Relaxed structures: FeIrNi6

In FeIrNi6, every Ir atom was replaced by Co or Pd. Each began in the structure of FeIrNi6, and the atoms and the lattice relaxed within its symmetry.

FeIrNi6 (P4/mmm), spin-polarized, relaxed in LDA (our DFT code) (doubtful):
{"group": "P4/mmm", "cell": {"a": 4.958, "c": 3.48}, "sites": [["Fe", "1a", 0, 0, 0], ["Ir", "1c", 0.5, 0.5, 0], ["Ni", "2f", 0, 0.5, 0], ["Ni", "4k", 0.2452, 0.2452, 0.5]]}

FeIrNi6 (P4/mmm), spin-polarized, relaxed in r2SCAN (our DFT code) (doubtful):
{"group": "P4/mmm", "cell": {"a": 5.043, "c": 3.559}, "sites": [["Fe", "1a", 0, 0, 0], ["Ir", "1c", 0.5, 0.5, 0], ["Ni", "2f", 0, 0.5, 0], ["Ni", "4k", 0.2462, 0.2462, 0.5]]}

FeIrNi6 (P4/mmm), spin-polarized, relaxed in HSE06 (our DFT code) (doubtful):
{"group": "P4/mmm", "cell": {"a": 5.072, "c": 3.622}, "sites": [["Fe", "1a", 0, 0, 0], ["Ir", "1c", 0.5, 0.5, 0], ["Ni", "2f", 0, 0.5, 0], ["Ni", "4k", 0.2481, 0.2481, 0.5]]}

FeCoNi6 (P4/mmm), spin-polarized, relaxed in PBEsol (VASP):
{"group": "P4/mmm", "cell": {"a": 4.921, "c": 3.468}, "sites": [["Co", "1c", 0.5, 0.5, 0], ["Fe", "1a", 0, 0, 0], ["Ni", "2f", 0, 0.5, 0], ["Ni", "4k", 0.2514, 0.2514, 0.5]]}

FeCoNi6 (P4/mmm), spin-polarized, relaxed in LDA (our DFT code):
{"group": "P4/mmm", "cell": {"a": 4.86, "c": 3.434}, "sites": [["Co", "1c", 0.5, 0.5, 0], ["Fe", "1a", 0, 0, 0], ["Ni", "2f", 0, 0.5, 0], ["Ni", "4k", 0.251, 0.251, 0.5]]}

FeCoNi6 (P4/mmm), spin-polarized, relaxed in r2SCAN (our DFT code):
{"group": "P4/mmm", "cell": {"a": 4.964, "c": 3.492}, "sites": [["Co", "1c", 0.5, 0.5, 0], ["Fe", "1a", 0, 0, 0], ["Ni", "2f", 0, 0.5, 0], ["Ni", "4k", 0.2509, 0.2509, 0.5]]}

FeCoNi6 (P4/mmm), spin-polarized, relaxed in HSE06 (our DFT code):
{"group": "P4/mmm", "cell": {"a": 4.963, "c": 3.631}, "sites": [["Co", "1c", 0.5, 0.5, 0], ["Fe", "1a", 0, 0, 0], ["Ni", "2f", 0, 0.5, 0], ["Ni", "4k", 0.2499, 0.2499, 0.5]]}

FePdNi6 (P4/mmm), spin-polarized, relaxed in PBEsol (VASP):
{"group": "P4/mmm", "cell": {"a": 5.026, "c": 3.504}, "sites": [["Fe", "1a", 0, 0, 0], ["Ni", "2f", 0, 0.5, 0], ["Ni", "4k", 0.2425, 0.2425, 0.5], ["Pd", "1c", 0.5, 0.5, 0]]}

FePdNi6 (P4/mmm), spin-polarized, relaxed in LDA (our DFT code):
{"group": "P4/mmm", "cell": {"a": 4.971, "c": 3.464}, "sites": [["Fe", "1a", 0, 0, 0], ["Ni", "2f", 0, 0.5, 0], ["Ni", "4k", 0.242, 0.242, 0.5], ["Pd", "1c", 0.5, 0.5, 0]]}

FePdNi6 (P4/mmm), spin-polarized, relaxed in r2SCAN (our DFT code):
{"group": "P4/mmm", "cell": {"a": 5.076, "c": 3.51}, "sites": [["Fe", "1a", 0, 0, 0], ["Ni", "2f", 0, 0.5, 0], ["Ni", "4k", 0.2427, 0.2427, 0.5], ["Pd", "1c", 0.5, 0.5, 0]]}

FePdNi6 (P4/mmm), spin-polarized, relaxed in HSE06 (our DFT code) (doubtful):
{"group": "P4/mmm", "cell": {"a": 5.145, "c": 3.545}, "sites": [["Fe", "1a", 0, 0, 0], ["Ni", "2f", 0, 0.5, 0], ["Ni", "4k", 0.2406, 0.2406, 0.5], ["Pd", "1c", 0.5, 0.5, 0]]}
